Relaxed structures: V3Ta2NbC6

One point defect at a time was put into V3Ta2NbC6: V vacancy (site 3 of 3); Ta vacancy (site 2 of 2). The perfect cell has 48 atoms. Its lattice was held, and the atoms relaxed.

V3Ta2NbC6 (P4mm), relaxed in PBEsol:
{"group": "P4mm", "cell": {"a": 3.05, "c": 12.909}, "sites": [["C", "1a", 0, 0, 0.003], ["C", "1a", 0, 0, 0.3268], ["C", "1a", 0, 0, 0.6686], ["C", "1b", 0.5, 0.5, 0.1709], ["C", "1b", 0.5, 0.5, 0.4937], ["C", "1b", 0.5, 0.5, 0.8368], ["Nb", "1b", 0.5, 0.5, 0.6725], ["Ta", "1a", 0, 0, 0.4923], ["Ta", "1b", 0.5, 0.5, 0.0032], ["V", "1a", 0, 0, 0.1732], ["V", "1a", 0, 0, 0.8336], ["V", "1b", 0.5, 0.5, 0.3254]]}

V3Ta2NbC6 (P4mm), relaxed in r2SCAN+D3(BJ):
{"group": "P4mm", "cell": {"a": 3.056, "c": 12.969}, "sites": [["C", "1a", 0, 0, 0.1707], ["C", "1a", 0, 0, 0.4938], ["C", "1a", 0, 0, 0.8372], ["C", "1b", 0.5, 0.5, 0.0033], ["C", "1b", 0.5, 0.5, 0.3269], ["C", "1b", 0.5, 0.5, 0.668], ["Nb", "1a", 0, 0, 0.6736], ["Ta", "1a", 0, 0, 0.003], ["Ta", "1b", 0.5, 0.5, 0.4911], ["V", "1a", 0, 0, 0.3246], ["V", "1b", 0.5, 0.5, 0.1743], ["V", "1b", 0.5, 0.5, 0.8335]]}

A neutral V vacancy (site 3 of 3) in V3Ta2NbC6 (P4mm), 48-atom cell, relaxed in r2SCAN:
{"group": "I4mm", "cell": {"a": 6.133, "c": 26.046}, "sites": [["C", "2a", 0, 0, 0.0876], ["C", "2a", 0, 0, 0.2484], ["C", "2a", 0, 0, 0.4149], ["C", "2a", 0, 0, 0.5873], ["C", "2a", 0, 0, 0.7511], ["C", "2a", 0, 0, 0.916], ["C", "4b", 0, 0.5, 0.0871], ["C", "4b", 0, 0.5, 0.2481], ["C", "4b", 0, 0.5, 0.4158], ["C", "8c", 0.2426, 0.2426, 0.164], ["C", "8c", 0.2497, 0.2497, 0.0038], ["C", "8c", 0.2498, 0.2498, 0.8311], ["Nb", "8c", 0.2487, 0.2487, 0.9133], ["Ta", "2a", 0, 0, 0.0077], ["Ta", "2a", 0, 0, 0.5], ["Ta", "4b", 0, 0.5, 0.0053], ["Ta", "8c", 0.2487, 0.2487, 0.7464], ["V", "2a", 0, 0, 0.1608], ["V", "2a", 0, 0, 0.3335], ["V", "2a", 0, 0, 0.8325], ["V", "4b", 0, 0.5, 0.1632], ["V", "4b", 0, 0.5, 0.3332], ["V", "8c", 0.2331, 0.2331, 0.5893]]}

A neutral V vacancy (site 3 of 3) in V3Ta2NbC6 (P4mm), 48-atom cell, relaxed in PBEsol:
{"group": "I4mm", "cell": {"a": 6.1, "c": 25.818}, "sites": [["C", "2a", 0, 0, 0.0876], ["C", "2a", 0, 0, 0.2483], ["C", "2a", 0, 0, 0.4146], ["C", "2a", 0, 0, 0.5879], ["C", "2a", 0, 0, 0.751], ["C", "2a", 0, 0, 0.916], ["C", "4b", 0, 0.5, 0.087], ["C", "4b", 0, 0.5, 0.2484], ["C", "4b", 0, 0.5, 0.4154], ["C", "8c", 0.2438, 0.2438, 0.1638], ["C", "8c", 0.2498, 0.2498, 0.8313], ["C", "8c", 0.2498, 0.2498, 0.0038], ["Nb", "8c", 0.249, 0.249, 0.9141], ["Ta", "2a", 0, 0, 0.0065], ["Ta", "2a", 0, 0, 0.5005], ["Ta", "4b", 0, 0.5, 0.0043], ["Ta", "8c", 0.2485, 0.2485, 0.7466], ["V", "2a", 0, 0, 0.162], ["V", "2a", 0, 0, 0.3328], ["V", "2a", 0, 0, 0.8329], ["V", "4b", 0, 0.5, 0.1637], ["V", "4b", 0, 0.5, 0.333], ["V", "8c", 0.2355, 0.2355, 0.5885]]}

A neutral V vacancy (site 3 of 3) in V3Ta2NbC6 (P4mm), 48-atom cell, relaxed in r2SCAN+D3(BJ):
{"group": "I4mm", "cell": {"a": 6.112, "c": 25.937}, "sites": [["C", "2a", 0, 0, 0.0876], ["C", "2a", 0, 0, 0.2484], ["C", "2a", 0, 0, 0.4149], ["C", "2a", 0, 0, 0.5875], ["C", "2a", 0, 0, 0.751], ["C", "2a", 0, 0, 0.916], ["C", "4b", 0, 0.5, 0.0871], ["C", "4b", 0, 0.5, 0.2482], ["C", "4b", 0, 0.5, 0.4157], ["C", "8c", 0.243, 0.243, 0.1639], ["C", "8c", 0.2497, 0.2497, 0.0038], ["C", "8c", 0.2498, 0.2498, 0.8311], ["Nb", "8c", 0.2488, 0.2488, 0.9135], ["Ta", "2a", 0, 0, 0.0075], ["Ta", "2a", 0, 0, 0.5001], ["Ta", "4b", 0, 0.5, 0.0051], ["Ta", "8c", 0.2485, 0.2485, 0.7464], ["V", "2a", 0, 0, 0.1611], ["V", "2a", 0, 0, 0.3334], ["V", "2a", 0, 0, 0.8326], ["V", "4b", 0, 0.5, 0.1633], ["V", "4b", 0, 0.5, 0.3331], ["V", "8c", 0.2336, 0.2336, 0.5891]]}

A neutral Ta vacancy (site 2 of 2) in V3Ta2NbC6 (P4mm), 48-atom cell, relaxed in r2SCAN:
{"group": "I4mm", "cell": {"a": 6.133, "c": 26.046}, "sites": [["C", "2a", 0, 0, 0.0869], ["C", "2a", 0, 0, 0.2484], ["C", "2a", 0, 0, 0.4116], ["C", "2a", 0, 0, 0.5845], ["C", "2a", 0, 0, 0.7488], ["C", "2a", 0, 0, 0.9156], ["C", "4b", 0, 0.5, 0.0861], ["C", "4b", 0, 0.5, 0.2486], ["C", "4b", 0, 0.5, 0.4163], ["C", "8c", 0.2486, 0.2486, 0.0035], ["C", "8c", 0.2497, 0.2497, 0.1635], ["C", "8c", 0.2499, 0.2499, 0.3323], ["Nb", "8c", 0.2483, 0.2483, 0.4173], ["Ta", "2a", 0, 0, 0.0076], ["Ta", "4b", 0, 0.5, 0.0041], ["Ta", "8c", 0.2495, 0.2495, 0.2484], ["V", "2a", 0, 0, 0.1603], ["V", "2a", 0, 0, 0.3328], ["V", "2a", 0, 0, 0.6665], ["V", "2a", 0, 0, 0.832], ["V", "4b", 0, 0.5, 0.162], ["V", "4b", 0, 0.5, 0.3333], ["V", "8c", 0.2314, 0.2314, 0.5851]]}

A neutral Ta vacancy (site 2 of 2) in V3Ta2NbC6 (P4mm), 48-atom cell, relaxed in PBEsol:
{"group": "I4mm", "cell": {"a": 6.1, "c": 25.818}, "sites": [["C", "2a", 0, 0, 0.0868], ["C", "2a", 0, 0, 0.2483], ["C", "2a", 0, 0, 0.4121], ["C", "2a", 0, 0, 0.5842], ["C", "2a", 0, 0, 0.7489], ["C", "2a", 0, 0, 0.9157], ["C", "4b", 0, 0.5, 0.0863], ["C", "4b", 0, 0.5, 0.2487], ["C", "4b", 0, 0.5, 0.4159], ["C", "8c", 0.2495, 0.2495, 0.5036], ["C", "8c", 0.2498, 0.2498, 0.1635], ["C", "8c", 0.2499, 0.2499, 0.3324], ["Nb", "8c", 0.2481, 0.2481, 0.4173], ["Ta", "2a", 0, 0, 0.0065], ["Ta", "4b", 0, 0.5, 0.0037], ["Ta", "8c", 0.2497, 0.2497, 0.2483], ["V", "2a", 0, 0, 0.1614], ["V", "2a", 0, 0, 0.3324], ["V", "2a", 0, 0, 0.6664], ["V", "2a", 0, 0, 0.8324], ["V", "4b", 0, 0.5, 0.163], ["V", "4b", 0, 0.5, 0.333], ["V", "8c", 0.2334, 0.2334, 0.5849]]}

A neutral Ta vacancy (site 2 of 2) in V3Ta2NbC6 (P4mm), 48-atom cell, relaxed in r2SCAN+D3(BJ):
{"group": "I4mm", "cell": {"a": 6.112, "c": 25.937}, "sites": [["C", "2a", 0, 0, 0.0869], ["C", "2a", 0, 0, 0.2484], ["C", "2a", 0, 0, 0.4118], ["C", "2a", 0, 0, 0.5844], ["C", "2a", 0, 0, 0.7488], ["C", "2a", 0, 0, 0.9156], ["C", "4b", 0, 0.5, 0.0862], ["C", "4b", 0, 0.5, 0.2486], ["C", "4b", 0, 0.5, 0.4162], ["C", "8c", 0.2491, 0.2491, 0.0035], ["C", "8c", 0.2497, 0.2497, 0.1635], ["C", "8c", 0.2499, 0.2499, 0.3323], ["Nb", "8c", 0.2481, 0.2481, 0.4173], ["Ta", "2a", 0, 0, 0.0074], ["Ta", "4b", 0, 0.5, 0.004], ["Ta", "8c", 0.2496, 0.2496, 0.2483], ["V", "2a", 0, 0, 0.1606], ["V", "2a", 0, 0, 0.3327], ["V", "2a", 0, 0, 0.6664], ["V", "2a", 0, 0, 0.8321], ["V", "4b", 0, 0.5, 0.1622], ["V", "4b", 0, 0.5, 0.3332], ["V", "8c", 0.2318, 0.2318, 0.585]]}
